Relaxed structures: Hf3TiO8

In Hf3TiO8, a fraction x of the Ti atoms was replaced by Zr. Every composition used one cell of 24 atoms with 2 of these sites, and the atoms and the lattice relaxed.

Hf3TiO8 (Fmm2), relaxed in PBEsol (Quantum ESPRESSO):
{"group": "Fmm2", "cell": {"a": 7.069, "b": 7.07, "c": 10.325}, "sites": [["Hf", "4a", 0, 0, 0.25], ["Hf", "8b", 0.25, 0.25, 0.5], ["O", "8c", 0, 0.2088, 0.0947], ["O", "8c", 0, 0.2236, 0.8436], ["O", "8d", 0.2089, 0, 0.4053], ["O", "8d", 0.2235, 0, 0.6564], ["Ti", "4a", 0, 0, 0.7501]]}

Hf3ZrO8 (I-42m), relaxed in PBEsol (Quantum ESPRESSO):
{"group": "I-42m", "cell": {"a": 5.048, "c": 10.305}, "sites": [["Hf", "2b", 0, 0, 0.5], ["Hf", "4d", 0, 0.5, 0.25], ["O", "8i", 0.2478, 0.2478, 0.6489], ["O", "8i", 0.25, 0.25, 0.3982], ["Zr", "2a", 0, 0, 0]]}
